Relaxed structures: Ru2CoNiSi8

A uniaxial stress strained Ru2CoNiSi8 along [010]. Positive strain is tensile. Indices refer to the conventional cell of the ordered crystal (Cm). The atoms and the rest of the lattice relaxed, so that the only stress is the imposed one.

Ru2CoNiSi8 (Cm), -2% uniaxial strain along [010], relaxed in PBEsol (GPAW):
{"group": "Cm", "cell": {"a": 12.498, "b": 3.688, "c": 7.056, "beta": 94.64}, "sites": [["Co", "2a", 0.258, 0, 0.7774], ["Ni", "2a", 0.4925, 0.5, 0.9727], ["Ru", "2a", 0.0183, 0.5, 0.4722], ["Ru", "2a", 0.2306, 0.5, 0.2773], ["Si", "2a", 0.0466, 0.5, 0.1423], ["Si", "2a", 0.0726, 0, 0.6917], ["Si", "2a", 0.1812, 0, 0.0567], ["Si", "2a", 0.2046, 0.5, 0.6097], ["Si", "2a", 0.309, 0.5, 0.9572], ["Si", "2a", 0.3198, 0, 0.4678], ["Si", "2a", 0.4279, 0.5, 0.2861], ["Si", "2a", 0.439, 0, 0.7888]]}

Ru2CoNiSi8 (Cm), -1% uniaxial strain along [010], relaxed in PBEsol (GPAW):
{"group": "Cm", "cell": {"a": 12.474, "b": 3.726, "c": 7.018, "beta": 94.82}, "sites": [["Co", "2a", 0.2582, 0, 0.7776], ["Ni", "2a", 0.4923, 0.5, 0.9725], ["Ru", "2a", 0.0185, 0.5, 0.4724], ["Ru", "2a", 0.2304, 0.5, 0.2771], ["Si", "2a", 0.0461, 0.5, 0.1408], ["Si", "2a", 0.0725, 0, 0.6902], ["Si", "2a", 0.1814, 0, 0.0582], ["Si", "2a", 0.2051, 0.5, 0.6112], ["Si", "2a", 0.3085, 0.5, 0.9568], ["Si", "2a", 0.3192, 0, 0.4659], ["Si", "2a", 0.4284, 0.5, 0.2879], ["Si", "2a", 0.4394, 0, 0.7893]]}

Ru2CoNiSi8 (Cm), +1% uniaxial strain along [010], relaxed in PBEsol (GPAW):
{"group": "Cm", "cell": {"a": 12.429, "b": 3.801, "c": 6.948, "beta": 95.13}, "sites": [["Co", "2a", 0.2581, 0, 0.7778], ["Ni", "2a", 0.4923, 0.5, 0.9724], ["Ru", "2a", 0.0186, 0.5, 0.4723], ["Ru", "2a", 0.2303, 0.5, 0.277], ["Si", "2a", 0.0456, 0.5, 0.1381], ["Si", "2a", 0.0719, 0, 0.6867], ["Si", "2a", 0.1823, 0, 0.0618], ["Si", "2a", 0.2055, 0.5, 0.6137], ["Si", "2a", 0.3078, 0.5, 0.9555], ["Si", "2a", 0.3182, 0, 0.4629], ["Si", "2a", 0.4295, 0.5, 0.2911], ["Si", "2a", 0.44, 0, 0.7907]]}

Ru2CoNiSi8 (Cm), +2% uniaxial strain along [010], relaxed in PBEsol (GPAW):
{"group": "Cm", "cell": {"a": 12.409, "b": 3.839, "c": 6.917, "beta": 95.31}, "sites": [["Co", "2a", 0.258, 0, 0.778], ["Ni", "2a", 0.4924, 0.5, 0.9722], ["Ru", "2a", 0.0185, 0.5, 0.4722], ["Ru", "2a", 0.2303, 0.5, 0.2772], ["Si", "2a", 0.0455, 0.5, 0.1369], ["Si", "2a", 0.0715, 0, 0.6849], ["Si", "2a", 0.1827, 0, 0.0636], ["Si", "2a", 0.2056, 0.5, 0.6148], ["Si", "2a", 0.3075, 0.5, 0.9552], ["Si", "2a", 0.3177, 0, 0.4616], ["Si", "2a", 0.43, 0.5, 0.2924], ["Si", "2a", 0.4403, 0, 0.7911]]}

Ru2CoNiSi8 (Cm), +2% uniaxial strain along [010], other dimensions held, relaxed in PBEsol (GPAW):
{"group": "Cm", "cell": {"a": 12.453, "b": 3.839, "c": 6.979, "beta": 94.96}, "sites": [["Co", "2a", 0.2578, 0, 0.7774], ["Ni", "2a", 0.4925, 0.5, 0.9728], ["Ru", "2a", 0.0185, 0.5, 0.4725], ["Ru", "2a", 0.2304, 0.5, 0.2769], ["Si", "2a", 0.0456, 0.5, 0.1382], ["Si", "2a", 0.0714, 0, 0.6854], ["Si", "2a", 0.1829, 0, 0.0631], ["Si", "2a", 0.2055, 0.5, 0.6136], ["Si", "2a", 0.3075, 0.5, 0.9544], ["Si", "2a", 0.3179, 0, 0.4621], ["Si", "2a", 0.4298, 0.5, 0.292], ["Si", "2a", 0.4402, 0, 0.7915]]}
